Orthorhombic Nb2MoSi6 from first principles

The starting structure is that of Ti2MoSi6 (C222), with Ti replaced by Nb.

Structure relaxed by r2SCAN in the program VASP. Relaxed separately: PBEsol (VASP) and the machine-learned potential MACE-MPA-0.

Computing times, on virtual CPUs of a shared Intel Xeon server
Method | k-points | One run
r2SCAN (VASP) | 8×8×5 | not given
r2SCAN (GPAW) | 8×8×5 | 2.2 min on 8 CPUs
PBEsol (VASP) | 8×8×5 | not given
TPSS (VASP) | 8×8×5 | not given
MACE-MPA-0 | n/a | under 1 s on 1 CPU
One run is the wall time to compute the 9-atom cell from scratch, at fixed geometry with those k-points, plus any analysis of its bands, orbitals and charges, which differs between methods.

The density of states is a broadened average over interpolated bands, and can be 20% or more from the value at the Fermi level itself.

Property | r2SCAN | PBEsol | MACE-MPA-0
Formation energy (eV/atom) | −0.488 | −0.626 | −0.535
Volume per atom (Å³) | 14.13 | 13.99 | 14.27
Bulk modulus (GPa) | n/a | n/a | 231
Density of states at E_F (states/eV per atom) | 0.29 | 0.34 | n/a

It has no band gap in r2SCAN, and the states at the Fermi level are mainly Nb d and Mo d.

At 0 K, MACE-MPA-0 finds no imaginary vibration in a supercell of 72 atoms.

The crystal is orthorhombic (C222). Its primitive cell in JSON:
{"lattice_angstrom": [[2.3578, -4.1273, 0.0], [2.3578, 4.1273, 0.0], [0.0, 0.0, 6.5324]], "species": ["Si", "Si", "Si", "Si", "Si", "Si", "Nb", "Nb", "Mo"], "fractional": [[0.1604, 0.8396, 0.0], [0.1625, 0.3183, 0.6689], [0.6817, 0.8375, 0.3311], [0.8396, 0.1604, 0.0], [0.8375, 0.6817, 0.6689], [0.3183, 0.1625, 0.3311], [0.5, 0.0, 0.6656], [0.0, 0.5, 0.3344], [0.5, 0.5, 0.0]]}